Relaxed structures: BaCu2O2

Biaxial strain was applied to BaCu2O2 in the (100) plane. Positive strain is tensile. Indices refer to the conventional cell of the ordered crystal (I41/amd). The atoms and the rest of the lattice relaxed, so that the only stress is the imposed one.

BaCu2O2 (I41/amd), relaxed in LDA+U (SIESTA):
{"group": "I4_1/amd", "origin": 2, "cell": {"a": 5.577, "c": 10.007}, "sites": [["Ba", "4b", 0, 0.25, 0.375], ["Cu", "8c", 0, 0, 0], ["O", "8e", 0, 0.25, 0.1175]]}

BaCu2O2 (I41/amd), -1.5% biaxial strain in the (100) plane, relaxed in r2SCAN (VASP):
{"group": "Imma", "cell": {"a": 5.64, "b": 5.815, "c": 9.908}, "sites": [["Ba", "4e", 0, 0.25, 0.3749], ["Cu", "4a", 0, 0, 0], ["Cu", "4d", 0.25, 0.25, 0.75], ["O", "4e", 0, 0.25, 0.1122], ["O", "4e", 0, 0.25, 0.6335]]}

BaCu2O2 (I41/amd), -1.5% biaxial strain in the (100) plane, relaxed in PBE (Quantum ESPRESSO) (doubtful):
{"group": "Imma", "cell": {"a": 5.719, "b": 5.905, "c": 9.959}, "sites": [["Ba", "4e", 0, 0.25, 0.375], ["Cu", "4a", 0, 0, 0], ["Cu", "4d", 0.25, 0.25, 0.75], ["O", "4e", 0, 0.25, 0.1112], ["O", "4e", 0, 0.25, 0.6343]]}

BaCu2O2 (I41/amd), -1.5% biaxial strain in the (100) plane, relaxed in LDA+U (SIESTA):
{"group": "Imma", "cell": {"a": 5.493, "b": 5.658, "c": 9.859}, "sites": [["Ba", "4e", 0, 0.25, 0.3745], ["Cu", "4a", 0, 0, 0], ["Cu", "4d", 0.25, 0.25, 0.75], ["O", "4e", 0, 0.25, 0.1159], ["O", "4e", 0, 0.25, 0.6301]]}

BaCu2O2 (I41/amd), -3% biaxial strain in the (100) plane, relaxed in r2SCAN (VASP):
{"group": "Imma", "cell": {"a": 5.554, "b": 5.915, "c": 9.757}, "sites": [["Ba", "4e", 0, 0.25, 0.3743], ["Cu", "4a", 0, 0, 0], ["Cu", "4d", 0.25, 0.25, 0.75], ["O", "4e", 0, 0.25, 0.1098], ["O", "4e", 0, 0.25, 0.6309]]}

BaCu2O2 (I41/amd), -3% biaxial strain in the (100) plane, relaxed in PBE (Quantum ESPRESSO) (doubtful):
{"group": "Imma", "cell": {"a": 5.632, "b": 6.001, "c": 9.807}, "sites": [["Ba", "4e", 0, 0.25, 0.3745], ["Cu", "4a", 0, 0, 0], ["Cu", "4d", 0.25, 0.25, 0.75], ["O", "4e", 0, 0.25, 0.1089], ["O", "4e", 0, 0.25, 0.6318]]}

BaCu2O2 (I41/amd), -3% biaxial strain in the (100) plane, relaxed in LDA+U (SIESTA):
{"group": "Imma", "cell": {"a": 5.409, "b": 5.751, "c": 9.709}, "sites": [["Ba", "4e", 0, 0.25, 0.3737], ["Cu", "4a", 0, 0, 0], ["Cu", "4d", 0.25, 0.25, 0.75], ["O", "4e", 0, 0.25, 0.1136], ["O", "4e", 0, 0.25, 0.6278]]}

BaCu2O2 (I41/amd), -4.5% biaxial strain in the (100) plane, relaxed in r2SCAN (VASP) (doubtful):
{"group": "Imma", "cell": {"a": 5.469, "b": 6.025, "c": 9.607}, "sites": [["Ba", "4e", 0, 0.25, 0.3732], ["Cu", "4a", 0, 0, 0], ["Cu", "4d", 0.25, 0.25, 0.75], ["O", "4e", 0, 0.25, 0.1066], ["O", "4e", 0, 0.25, 0.6283]]}

BaCu2O2 (I41/amd), -4.5% biaxial strain in the (100) plane, relaxed in PBE (Quantum ESPRESSO) (doubtful):
{"group": "Imma", "cell": {"a": 5.545, "b": 6.11, "c": 9.656}, "sites": [["Ba", "4e", 0, 0.25, 0.3734], ["Cu", "4a", 0, 0, 0], ["Cu", "4d", 0.25, 0.25, 0.75], ["O", "4e", 0, 0.25, 0.1058], ["O", "4e", 0, 0.25, 0.6294]]}

BaCu2O2 (I41/amd), -4.5% biaxial strain in the (100) plane, relaxed in LDA+U (SIESTA):
{"group": "Imma", "cell": {"a": 5.326, "b": 5.862, "c": 9.559}, "sites": [["Ba", "4e", 0, 0.25, 0.3723], ["Cu", "4a", 0, 0, 0], ["Cu", "4d", 0.25, 0.25, 0.75], ["O", "4e", 0, 0.25, 0.1102], ["O", "4e", 0, 0.25, 0.6254]]}

BaCu2O2 (I41/amd), -4.5% biaxial strain in the (100) plane, other dimensions held, relaxed in r2SCAN (VASP):
{"group": "Imma", "cell": {"a": 5.469, "b": 5.726, "c": 9.607}, "sites": [["Ba", "4e", 0, 0.25, 0.3738], ["Cu", "4a", 0, 0, 0], ["Cu", "4d", 0.25, 0.25, 0.75], ["O", "4e", 0, 0.25, 0.1142], ["O", "4e", 0, 0.25, 0.6289]]}

BaCu2O2 (I41/amd), -4.5% biaxial strain in the (100) plane, other dimensions held, relaxed in PBE (Quantum ESPRESSO) (doubtful):
{"group": "Imma", "cell": {"a": 5.545, "b": 5.806, "c": 9.656}, "sites": [["Ba", "4e", 0, 0.25, 0.3739], ["Cu", "4a", 0, 0, 0], ["Cu", "4d", 0.25, 0.25, 0.75], ["O", "4e", 0, 0.25, 0.1132], ["O", "4e", 0, 0.25, 0.6299]]}

BaCu2O2 (I41/amd), -4.5% biaxial strain in the (100) plane, other dimensions held, relaxed in LDA+U (SIESTA):
{"group": "Imma", "cell": {"a": 5.326, "b": 5.577, "c": 9.559}, "sites": [["Ba", "4e", 0, 0.25, 0.3735], ["Cu", "4a", 0, 0, 0], ["Cu", "4d", 0.25, 0.25, 0.75], ["O", "4e", 0, 0.25, 0.1174], ["O", "4e", 0, 0.25, 0.6259]]}
